Relaxed structures: HfSnPtS6

Sheets with different numbers of (0001) layers were taken from layered HfSnPtS6, stacked as in the bulk. Each sheet stands free in vacuum, and its atoms and in-plane lattice relaxed.

HfSnPtS6 (P312), relaxed in rVV10:
{"group": "P312", "cell": {"a": 6.322, "c": 5.869}, "sites": [["Hf", "1a", 0, 0, 0], ["Pt", "1e", "2/3", "1/3", 0], ["S", "6l", 0.3509, 0.0203, 0.2444], ["Sn", "1c", "1/3", "2/3", 0]]}

HfSnPtS6 (P312), relaxed in r2SCAN+rVV10+SOC:
{"group": "P312", "cell": {"a": 6.209, "c": 5.975}, "sites": [["Hf", "1a", 0, 0, 0], ["Pt", "1e", "2/3", "1/3", 0], ["S", "6l", 0.3529, 0.0196, 0.2369], ["Sn", "1c", "1/3", "2/3", 0]]}

A sheet of HfSnPtS6 (P312), 1 layer, relaxed in r2SCAN+rVV10:
9
Lattice="6.2022 0 0 -3.1011 5.3712 0 0 0 15.8689" pbc="T T F"
S 4.07 0.108 6.516
S 1.159 1.792 6.516
S 4.074 3.471 6.516
Hf 0 0 7.934
Pt 3.101 1.79 7.934
Sn 0 3.581 7.934
S 2.132 0.108 9.353
S 5.043 1.792 9.353
S 2.128 3.471 9.353

A sheet of HfSnPtS6 (P312), 1 layer, relaxed in rVV10:
9
Lattice="6.3034 0 0 -3.1517 5.4589 0 0 0 15.8689" pbc="T T F"
S 4.151 0.114 6.495
S 1.175 1.807 6.495
S 4.129 3.538 6.495
Hf 0 0 7.934
Pt 3.152 1.82 7.934
Sn 0 3.639 7.934
S 2.152 0.114 9.374
S 5.128 1.807 9.374
S 2.175 3.538 9.374

A sheet of HfSnPtS6 (P312), 1 layer, relaxed in r2SCAN+rVV10+SOC:
9
Lattice="6.2017 0 0 -3.1009 5.3708 0 0 0 15.8689" pbc="T T F"
S 4.071 0.108 6.517
S 1.159 1.791 6.517
S 4.073 3.472 6.517
Hf 0 0 7.934
Pt 3.101 1.79 7.934
Sn 0 3.581 7.934
S 2.131 0.108 9.352
S 5.043 1.791 9.352
S 2.129 3.472 9.352

A sheet of HfSnPtS6 (P312), 2 layers, relaxed in r2SCAN+rVV10:
18
Lattice="6.2049 0 0 -3.1024 5.3736 0 0 0 21.7429" pbc="T T F"
S 4.07 0.112 6.453
S 1.165 1.793 6.453
S 4.073 3.468 6.453
Hf 0 0 7.873
Pt 3.102 1.791 7.876
Sn 0 3.582 7.864
S 2.128 0.101 9.288
S 5.054 1.793 9.288
S 2.126 3.48 9.288
S 4.077 0.101 12.455
S 1.151 1.793 12.455
S 4.079 3.48 12.455
Hf 0 0 13.869
Pt 3.102 1.791 13.867
Sn 0 3.582 13.879
S 2.135 0.112 15.29
S 5.04 1.793 15.29
S 2.132 3.468 15.29

A sheet of HfSnPtS6 (P312), 2 layers, relaxed in rVV10:
18
Lattice="6.3114 0 0 -3.1557 5.4659 0 0 0 21.7429" pbc="T T F"
S 4.152 0.121 6.485
S 1.185 1.81 6.485
S 4.131 3.535 6.485
Hf 0 0 7.921
Pt 3.156 1.822 7.932
Sn 0 3.644 7.914
S 2.146 0.105 9.36
S 5.148 1.806 9.36
S 2.173 3.555 9.36
S 4.165 0.105 12.383
S 1.164 1.806 12.383
S 4.138 3.555 12.383
Hf 0 0 13.822
Pt 3.156 1.822 13.811
Sn 0 3.644 13.829
S 2.16 0.121 15.258
S 5.127 1.81 15.258
S 2.181 3.535 15.258

A sheet of HfSnPtS6 (P312), 2 layers, relaxed in r2SCAN+rVV10+SOC:
18
Lattice="6.2047 0 0 -3.1024 5.3734 0 0 0 21.7429" pbc="T T F"
S 4.071 0.112 6.456
S 1.164 1.792 6.456
S 4.072 3.469 6.456
Hf 0 0 7.875
Pt 3.102 1.791 7.878
Sn 0 3.582 7.866
S 2.127 0.101 9.289
S 5.054 1.792 9.289
S 2.126 3.481 9.289
S 4.078 0.101 12.454
S 1.151 1.792 12.454
S 4.078 3.481 12.454
Hf 0 0 13.868
Pt 3.102 1.791 13.865
Sn 0 3.582 13.877
S 2.134 0.112 15.287
S 5.041 1.792 15.287
S 2.132 3.469 15.287

A sheet of HfSnPtS6 (P312), 4 layers, relaxed in rVV10:
36
Lattice="6.3167 0 0 -3.1583 5.4704 0 0 0 33.4909" pbc="T T F"
S 4.155 0.122 6.481
S 1.186 1.811 6.481
S 4.133 3.538 6.481
Hf 0 0 7.917
Pt 3.158 1.823 7.928
Sn 0 3.647 7.909
S 2.148 0.104 9.354
S 5.152 1.808 9.354
S 2.175 3.558 9.354
S 4.164 0.112 12.368
S 1.173 1.809 12.368
S 4.138 3.55 12.368
Hf 0 0 13.806
Pt 3.158 1.823 13.805
Sn 0 3.647 13.801
S 2.152 0.11 15.239
S 5.145 1.809 15.239
S 2.177 3.552 15.239
S 4.164 0.11 18.251
S 1.171 1.809 18.251
S 4.14 3.552 18.251
Hf 0 0 19.685
Pt 3.158 1.823 19.686
Sn 0 3.647 19.69
S 2.153 0.112 21.123
S 5.143 1.809 21.123
S 2.179 3.55 21.123
S 4.169 0.104 24.137
S 1.164 1.808 24.137
S 4.142 3.558 24.137
Hf 0 0 25.574
Pt 3.158 1.823 25.563
Sn 0 3.647 25.582
S 2.161 0.122 27.009
S 5.13 1.811 27.009
S 2.183 3.538 27.009

A sheet of HfSnPtS6 (P312), 4 layers, relaxed in r2SCAN+rVV10+SOC:
36
Lattice="6.2076 0 0 -3.1038 5.376 0 0 0 33.4909" pbc="T T F"
S 4.073 0.113 6.376
S 1.165 1.792 6.376
S 4.073 3.471 6.376
Hf 0 0 7.795
Pt 3.104 1.792 7.797
Sn 0 3.584 7.782
S 2.128 0.1 9.206
S 5.057 1.793 9.206
S 2.127 3.483 9.206
S 4.078 0.106 12.349
S 1.156 1.791 12.349
S 4.077 3.479 12.349
Hf 0 0 13.765
Pt 3.104 1.792 13.764
Sn 0 3.584 13.763
S 2.13 0.105 15.179
S 5.052 1.792 15.179
S 2.13 3.479 15.179
S 4.077 0.105 18.312
S 1.156 1.792 18.312
S 4.078 3.479 18.312
Hf 0 0 19.726
Pt 3.104 1.792 19.727
Sn 0 3.584 19.728
S 2.13 0.106 21.142
S 5.051 1.791 21.142
S 2.131 3.479 21.142
S 4.08 0.1 24.285
S 1.151 1.793 24.285
S 4.081 3.483 24.285
Hf 0 0 25.696
Pt 3.104 1.792 25.694
Sn 0 3.584 25.708
S 2.135 0.113 27.115
S 5.042 1.792 27.115
S 2.135 3.471 27.115
